Relaxed structures: CsK3Cu2P2

One point defect at a time was put into CsK3Cu2P2: K vacancy (next to 2 Cs, 4 Cu, 5 K and 4 P); Cs vacancy. The perfect cell has 32 atoms. Its lattice was held, and the atoms relaxed.

CsK3Cu2P2 (Pm), relaxed in r2SCAN:
{"group": "Pm", "cell": {"a": 6.006, "b": 5.825, "c": 6.716, "beta": 108.34}, "sites": [["Cs", "1a", 0.9763, 0, 0.0046], ["Cu", "2c", 0.5361, 0.2554, 0.1896], ["K", "1a", 0.3284, 0, 0.686], ["K", "1b", 0.079, 0.5, 0.3551], ["K", "1b", 0.7368, 0.5, 0.679], ["P", "1a", 0.7273, 0, 0.4297], ["P", "1b", 0.3356, 0.5, 0.9443]]}

CsK3Cu2P2 (Pm), relaxed in PBEsol:
{"group": "Pm", "cell": {"a": 6.0, "b": 5.745, "c": 6.571, "beta": 107.82}, "sites": [["Cs", "1a", 0.9822, 0, 0.0031], ["Cu", "2c", 0.5361, 0.2522, 0.1883], ["K", "1a", 0.3343, 0, 0.6823], ["K", "1b", 0.0726, 0.5, 0.3564], ["K", "1b", 0.7297, 0.5, 0.6821], ["P", "1a", 0.738, 0, 0.4315], ["P", "1b", 0.3267, 0.5, 0.9459]]}

A neutral K vacancy (next to 2 Cs, 4 Cu, 5 K and 4 P) in CsK3Cu2P2 (Pm), 32-atom cell, spin-polarized, relaxed in r2SCAN:
31
Lattice="-4.0432 5.8247 -6.2803 4.0432 5.8247 6.2803 7.9648 0 -6.5657" pbc="T T T"
P 4.563 5.768 -9.112
Cu 5.089 4.315 -7.568
Cu 5.139 7.263 -7.554
Cs 1.993 6.256 -6.663
Cs -3.902 5.871 -6.183
P 5.766 2.912 -6.029
P 5.779 8.737 -6.024
K 8.846 8.737 -4.485
K 2.832 2.912 -4.411
K -0.636 5.828 -4.386
K 5.335 0.147 -4.303
K 5.335 5.678 -4.303
K 2.937 8.737 -4.26
K 8.43 2.912 -4.095
P 2.364 5.869 -2.813
P 8.606 5.881 -2.832
K 0.031 8.737 -2.265
K 0.06 2.912 -2.219
K 6.236 8.737 -2.219
Cu 2.911 1.493 -1.305
Cu 2.911 4.331 -1.305
Cu 9.182 4.387 -1.273
Cu 3.088 7.318 -1.284
Cu 9.132 7.334 -1.287
Cu 3.088 10.156 -1.284
Cs 6.037 5.393 -0.383
Cs 0.142 5.778 0.098
P 3.291 2.912 0.347
P 3.806 8.737 0.257
K 3.408 5.821 1.894
P 6.408 5.78 3.468

A neutral K vacancy (next to 2 Cs, 4 Cu, 5 K and 4 P) in CsK3Cu2P2 (Pm), 32-atom cell, spin-polarized, relaxed in PBEsol:
31
Lattice="-4.0882 5.7451 -6.192 4.0882 5.7451 6.192 7.9109 0 -6.3816" pbc="T T T"
P 4.413 5.676 -8.912
Cu 5.035 4.258 -7.378
Cu 5.07 7.135 -7.362
Cs 1.913 6.167 -6.499
Cs -3.981 5.79 -6.091
P 5.798 2.873 -5.869
P 5.8 8.618 -5.891
K 2.818 2.873 -4.356
K 8.859 8.618 -4.368
K -0.719 5.753 -4.281
K 2.995 8.618 -4.171
K 5.273 0.171 -4.146
K 5.273 5.574 -4.146
K 8.409 2.873 -3.944
P 2.286 5.795 -2.764
P 8.501 5.814 -2.72
K 0.087 2.873 -2.183
K 0.064 8.618 -2.235
K 6.259 8.618 -2.166
Cu 2.898 1.446 -1.252
Cu 2.898 4.299 -1.252
Cu 9.158 4.355 -1.17
Cu 3.077 7.198 -1.232
Cu 9.124 7.232 -1.186
Cu 3.077 10.037 -1.232
Cs 6.001 5.323 -0.307
Cs 0.107 5.7 0.101
P 3.864 8.618 0.266
P 3.333 2.873 0.367
K 3.37 5.737 1.911
P 6.374 5.695 3.428

A neutral Cs vacancy in CsK3Cu2P2 (Pm), 32-atom cell, spin-polarized, relaxed in r2SCAN:
31
Lattice="-4.0432 5.8247 -6.2803 4.0432 5.8247 6.2803 7.9648 0 -6.5657" pbc="T T T"
P 4.378 5.825 -9.25
Cu 5.08 4.331 -7.788
Cu 5.08 7.318 -7.788
Cs 2.168 5.825 -6.38
P 5.654 2.918 -6.208
P 5.654 8.731 -6.208
K 8.894 2.762 -4.674
K 8.894 8.887 -4.674
K 5.455 5.825 -4.566
K 2.808 2.901 -4.279
K -0.657 5.825 -4.266
K 2.808 8.748 -4.279
P 8.506 5.825 -3.067
P 2.681 5.825 -2.759
K 6.147 2.833 -2.459
K 6.147 8.816 -2.459
K 0.174 2.27 -1.851
K 0.174 9.379 -1.851
Cu 9.116 4.348 -1.524
Cu 9.116 7.302 -1.524
Cu 3.206 1.428 -1.186
Cu 3.202 4.307 -1.243
Cu 3.202 7.342 -1.243
Cu 3.206 10.222 -1.186
Cs 0.133 5.825 -0.228
Cs 6.267 5.825 -0.15
P 3.904 2.903 0.307
P 3.904 8.746 0.307
K 9.818 5.825 1.39
K 3.386 5.825 1.803
P 6.642 5.825 3.525

A neutral Cs vacancy in CsK3Cu2P2 (Pm), 32-atom cell, spin-polarized, relaxed in PBEsol:
31
Lattice="-4.0882 5.7451 -6.192 4.0882 5.7451 6.192 7.9109 0 -6.3816" pbc="T T T"
P 4.245 5.745 -9.059
Cu 5.015 4.296 -7.598
Cu 5.015 7.194 -7.598
Cs 2.074 5.745 -6.243
P 5.667 2.886 -6.055
P 5.667 8.604 -6.055
K 8.882 2.698 -4.565
K 8.882 8.792 -4.565
K 5.357 5.745 -4.408
K 2.831 2.857 -4.195
K 2.831 8.633 -4.195
K -0.697 5.745 -4.141
P 8.397 5.745 -2.945
P 2.571 5.745 -2.686
K 6.164 2.806 -2.368
K 6.164 8.684 -2.368
K 0.185 2.291 -1.872
K 0.185 9.199 -1.872
Cu 9.097 4.29 -1.428
Cu 9.097 7.2 -1.428
Cu 3.178 4.258 -1.176
Cu 3.178 7.232 -1.176
Cu 3.202 1.415 -1.124
Cu 3.202 10.076 -1.124
Cs 0.095 5.745 -0.181
Cs 6.218 5.745 -0.081
P 3.97 2.873 0.346
P 3.97 8.617 0.346
K 9.813 5.745 1.431
K 3.333 5.745 1.825
P 6.636 5.745 3.513
